Relaxed structures: Bi2Sr2MgCu2O8

Hydrostatic pressure was applied to Bi2Sr2MgCu2O8. The atoms and the lattice relaxed at each pressure.

Bi2Sr2MgCu2O8 (I4/mmm), at 1.5 GPa, relaxed in PBE+D3(BJ) (VASP):
{"group": "I4/mmm", "cell": {"a": 3.683, "c": 30.123}, "sites": [["Bi", "4e", 0, 0, 0.2991], ["Cu", "4e", 0, 0, 0.4553], ["Mg", "2a", 0, 0, 0], ["O", "4e", 0, 0, 0.1989], ["O", "4e", 0, 0, 0.3678], ["O", "8g", 0, 0.5, 0.0461], ["Sr", "4e", 0, 0, 0.1078]]}

Bi2Sr2MgCu2O8 (I4/mmm), at 3 GPa, relaxed in PBE+D3(BJ) (VASP):
{"group": "I4/mmm", "cell": {"a": 3.671, "c": 29.875}, "sites": [["Bi", "4e", 0, 0, 0.2986], ["Cu", "4e", 0, 0, 0.4551], ["Mg", "2a", 0, 0, 0], ["O", "4e", 0, 0, 0.1993], ["O", "4e", 0, 0, 0.3678], ["O", "8g", 0, 0.5, 0.0462], ["Sr", "4e", 0, 0, 0.1082]]}

Bi2Sr2MgCu2O8 (I4/mmm), at 4.5 GPa, relaxed in PBE+D3(BJ) (VASP):
{"group": "I4/mmm", "cell": {"a": 3.66, "c": 29.654}, "sites": [["Bi", "4e", 0, 0, 0.2981], ["Cu", "4e", 0, 0, 0.4548], ["Mg", "2a", 0, 0, 0], ["O", "4e", 0, 0, 0.1996], ["O", "4e", 0, 0, 0.3679], ["O", "8g", 0, 0.5, 0.0462], ["Sr", "4e", 0, 0, 0.1086]]}

Bi2Sr2MgCu2O8 (I4/mmm), at 6 GPa, relaxed in PBE+D3(BJ) (VASP):
{"group": "I4/mmm", "cell": {"a": 3.65, "c": 29.455}, "sites": [["Bi", "4e", 0, 0, 0.2978], ["Cu", "4e", 0, 0, 0.4546], ["Mg", "2a", 0, 0, 0], ["O", "4e", 0, 0, 0.1998], ["O", "4e", 0, 0, 0.368], ["O", "8g", 0, 0.5, 0.0463], ["Sr", "4e", 0, 0, 0.1089]]}
